Relaxed structures: VAu2

In VAu2, every Au atom was replaced by Cu, Zn, Ag or Hg. Each began in the structure of VAu2, and the atoms and the lattice relaxed within its symmetry.

VAu2 (Cmcm), spin-polarized, relaxed in PBEsol (GPAW) (doubtful):
{"group": "Cmcm", "cell": {"a": 8.486, "b": 4.794, "c": 4.794}, "sites": [["Au", "8g", 0.1628, 0.2518, 0.75], ["V", "4c", 0, 0.2481, 0.25]]}

VCu2 (Cmcm), relaxed in PBEsol (GPAW):
{"group": "Cmcm", "cell": {"a": 7.608, "b": 4.532, "c": 4.192}, "sites": [["Cu", "8g", 0.1698, 0.3406, 0.25], ["V", "4c", 0, 0.1606, 0.75]]}

VAg2 (Cmcm), spin-polarized, relaxed in PBEsol (GPAW) (doubtful):
{"group": "Cmcm", "cell": {"a": 8.355, "b": 4.93, "c": 4.647}, "sites": [["Ag", "8g", 0.1655, 0.3321, 0.25], ["V", "4c", 0, 0.1582, 0.75]]}

VHg2 (I4/mmm), spin-polarized, relaxed in PBEsol (GPAW):
{"group": "I4/mmm", "cell": {"a": 2.925, "c": 12.636}, "sites": [["Hg", "4e", 0, 0, 0.3452], ["V", "2a", 0, 0, 0]]}

VCu2 (Cmcm), held on the lattice of VAu2, spin-polarized, relaxed in PBEsol (GPAW) (doubtful):
{"group": "Cmcm", "cell": {"a": 8.486, "b": 4.794, "c": 4.794}, "sites": [["Cu", "8g", 0.1657, 0.3139, 0.75], ["V", "4c", 0, 0.1865, 0.25]]}
